Ta2CrCu (Fm-3m)

Ta2CrCu was derived from Ta2CrRu (Fm-3m) by replacing Ru by Cu.

Our DFT code relaxed the cell in r2SCAN, with our DFT code's soft PAW datasets, plane waves to 500 eV, Gaussian smearing of 0.1 eV. A copy was also relaxed with the hybrid HSE06 (our DFT code), PBEsol (our DFT code) and the machine-learned potential MACE-MPA-0.

Computing times, on virtual CPUs of a shared AMD EPYC server
Method | k-points | One run
r2SCAN (our DFT code) | 10×10×10 | 20 s on 1 CPU
r2SCAN (GPAW) | 10×10×10 | not given
PBEsol (our DFT code) | 10×10×10 | 16 s on 1 CPU
r2SCAN+SOC (VASP) | 10×10×10 | not given
LAK (VASP) | 10×10×10 | not given
HSE06 (our DFT code) | 8×8×8 | 19 s on 4 CPUs
RPA@PBEsol (VASP) | n/a | not given
MACE-MPA-0 | n/a | under 1 s on 1 CPU
PBEsol+DMFT (w2dynamics) | 16×16×16 | not given
One run is the wall time to compute the 4-atom cell from scratch, at fixed geometry with those k-points, plus any analysis of its bands, orbitals and charges, which differs between methods. The RPA's time for a cell covers about twenty starts of its program, on the primitive cell and several k-meshes, which count as one run. DMFT's k-points and times are for primitive cells, which can have fewer atoms, and one run covers its bands and all the iterations of its loop.

The properties listed below are for a state with no moment on Cr. The Fermi velocity is from interpolated bands, which at times puts it 10 to 20% too low. HSE06 tends to make a metal's bands too wide and its moments too large, so a GGA is often nearer to measurement. The density of states is a broadened average over interpolated bands, and can be 20% or more from the value at the Fermi level itself.

data_Ta2CrCu
_symmetry_space_group_name_H-M 'Fm-3m'
_symmetry_Int_Tables_number 225
_cell_length_a 6.189
_cell_length_b 6.189
_cell_length_c 6.189
_cell_angle_alpha 90
_cell_angle_beta 90
_cell_angle_gamma 90
loop_
_atom_site_label
_atom_site_fract_x
_atom_site_fract_y
_atom_site_fract_z
Cr1 0 0 0
Cu1 0 0 0.5
Ta1 0.25 0.25 0.25

Property | r2SCAN | HSE06 | PBEsol | MACE-MPA-0
Formation energy (eV/atom) | 0.161 | 0.310 | 0.125 | 0.120
Volume per atom (Å³) | 14.82 | 14.86 | 14.57 | 14.85
Bulk modulus (GPa) | n/a | 217 | 221 | 248
Density of states at E_F (states/eV per atom) | 0.77 | 0.57 | 0.82 | n/a
Shear modulus (GPa) | n/a | 56 | 52 | 70
Debye temperature from elasticity (K) | n/a | 281 | 269 | 313
Highest phonon at Γ (cm⁻¹) | 250 | 255 | 242 | 232
Mean Fermi velocity (10⁵ m/s) | 3.1 | 3.9 | 3.3 | n/a

It has no band gap in r2SCAN, and the states at the Fermi level are mainly Ta d and Cr d. It has none in HSE06 either. Dynamical mean-field theory (PBEsol+DMFT in w2dynamics; U = 4.5 eV and J = 0.7 eV on Cr d) describes the paramagnet at 600 K. Such results depend on U and J. The paramagnet is a Fermi liquid. It has a mass enhancement of 1.1 and no large unscreened d moment.

At 0 K, r2SCAN finds no imaginary vibration at the zone centre. In r2SCAN it is unstable against its elements. The RPA's numerical error is about 5 meV per atom in a crystal with a clear gap and 15 in one without (40 in a magnetic metal), or at times three times that, so it doesn't resolve smaller differences. Its formation energies count from magnetic elements whose own energies can be 0.1 to 0.2 eV per atom off. In RPA@PBEsol (VASP), at the r2SCAN geometry and so with some strain energy, this crystal's formation energy from the elements is 0.117 eV/atom.